Zr2MoN3 (P-3m1)

This crystal was built from Zr2NbN3 (P-3m1; itself made from ZrN by substitution) by replacing Nb by Mo.

Structure relaxed by PBE in the program VASP. Relaxed separately: the machine-learned potential PET-OMat-S.

Computing times, on virtual CPUs of a shared server
Method | k-points | One run
PBE (VASP) | 14×14×5 | 2.8 min on 2 CPUs
MS2 (VASP) | 14×14×5 | 17 min on 2 CPUs
PET-OMat-S | n/a | under 1 s on 1 CPU
One run is the wall time to compute the 6-atom cell from scratch, at fixed geometry with those k-points, plus any analysis of its bands, orbitals and charges, which differs between methods.

A machine-learned potential finds that this structure, once disturbed, distorts and gains at least 10 meV per atom. The density of states is a broadened average over interpolated bands, and can be 20% or more from the value at the Fermi level itself.

The crystal is trigonal (P-3m1). Its primitive cell in extended XYZ format, in Å:
6
Lattice="0 -2.789 1.6102 0 2.789 1.6102 -7.6435 0 0" pbc="T T T"
N -5.029 0.93 1.61
N -2.615 -0.93 1.61
N 0 0 0
Zr -1.353 0.93 1.61
Zr -6.29 -0.93 1.61
Mo -3.822 0 0

Property | Method and value
Formation energy (eV/atom) | PBE gives −1.202, PET-OMat-S gives −1.273
Volume per atom (Å³) | PBE gives 11.44, PET-OMat-S gives 11.43
Bulk modulus (GPa) | PET-OMat-S gives 250
Density of states at E_F (states/eV per atom) | PBE gives 0.52

It has no band gap in PBE, and the states at the Fermi level are mainly Mo d and Zr d. Local-orbital WC in the program SIESTA disagrees on the formation energy, giving −1.593 eV/atom.

At 0 K, PET-OMat-S finds it unstable, with imaginary vibration in a supercell of 24 atoms (down to 124i cm⁻¹).